Relaxed structures: Pt3Cd3Sn2

In Pt3Cd3Sn2, every Cd atom was replaced by In or Hg. Each began in the structure of Pt3Cd3Sn2, and the atoms and the lattice relaxed within its symmetry.

Pt3In3Sn2 (Pm), held on the lattice of Pt3Cd3Sn2, relaxed in PBEsol (VASP):
{"group": "Pm", "cell": {"a": 5.71, "b": 4.3, "c": 6.257, "beta": 92.51}, "sites": [["In", "1a", 0.2057, 0, 0.7216], ["In", "1a", 0.7346, 0, 0.5768], ["In", "1b", 0.964, 0.5, 0.9344], ["Pt", "1a", 0.059, 0, 0.2296], ["Pt", "1b", 0.5098, 0.5, 0.7683], ["Pt", "1b", 0.725, 0.5, 0.2954], ["Sn", "1a", 0.5309, 0, 0.0904], ["Sn", "1b", 0.271, 0.5, 0.3834]]}
